Relaxed structures: Ni4SiGe3

Shear strain was applied to Ni4SiGe3 between [001] and [100]. The strain is the decrease of the right angle between them, in hundredths of a radian. Indices refer to the conventional cell of the ordered crystal (Pm). Only the atoms relaxed in the strained cells.

Ni4SiGe3 (Pm), relaxed in LDA (VASP):
{"group": "Pm", "cell": {"a": 5.235, "b": 3.378, "c": 5.651, "beta": 90.03}, "sites": [["Ge", "1a", 0.1905, 0, 0.5898], ["Ge", "1b", 0.313, 0.5, 0.0845], ["Ge", "1b", 0.8129, 0.5, 0.4111], ["Ni", "1a", 0.0028, 0, 0.1829], ["Ni", "1a", 0.5097, 0, 0.3071], ["Ni", "1b", 0.5, 0.5, 0.6958], ["Ni", "1b", 0.9832, 0.5, 0.8145], ["Si", "1a", 0.6877, 0, 0.9142]]}

Ni4SiGe3 (Pm), +1.2% shear strain between [001] and [100], relaxed in LDA (VASP):
{"group": "Pm", "cell": {"a": 5.235, "b": 3.378, "c": 5.651, "beta": 90.66}, "sites": [["Ge", "1a", 0.1903, 0, 0.4102], ["Ge", "1b", 0.3127, 0.5, 0.915], ["Ge", "1b", 0.8133, 0.5, 0.5888], ["Ni", "1a", 0.0023, 0, 0.8179], ["Ni", "1a", 0.5101, 0, 0.6935], ["Ni", "1b", 0.4997, 0.5, 0.3036], ["Ni", "1b", 0.9837, 0.5, 0.1851], ["Si", "1a", 0.688, 0, 0.0859]]}

Ni4SiGe3 (Pm), +2.4% shear strain between [001] and [100], relaxed in LDA (VASP):
{"group": "Pm", "cell": {"a": 5.235, "b": 3.378, "c": 5.652, "beta": 91.34}, "sites": [["Ge", "1a", 0.19, 0, 0.4102], ["Ge", "1b", 0.3123, 0.5, 0.9145], ["Ge", "1b", 0.8137, 0.5, 0.5887], ["Ni", "1a", 0.0019, 0, 0.8188], ["Ni", "1a", 0.5106, 0, 0.694], ["Ni", "1b", 0.4993, 0.5, 0.3032], ["Ni", "1b", 0.984, 0.5, 0.1846], ["Si", "1a", 0.6882, 0, 0.0861]]}

Ni4SiGe3 (Pm), +3.6% shear strain between [001] and [100], relaxed in LDA (VASP):
{"group": "Pm", "cell": {"a": 5.235, "b": 3.378, "c": 5.652, "beta": 92.03}, "sites": [["Ge", "1a", 0.1897, 0, 0.4101], ["Ge", "1b", 0.3121, 0.5, 0.9138], ["Ge", "1b", 0.8142, 0.5, 0.5887], ["Ni", "1a", 0.0014, 0, 0.8197], ["Ni", "1a", 0.5111, 0, 0.6945], ["Ni", "1b", 0.4989, 0.5, 0.3027], ["Ni", "1b", 0.9844, 0.5, 0.1841], ["Si", "1a", 0.6883, 0, 0.0864]]}
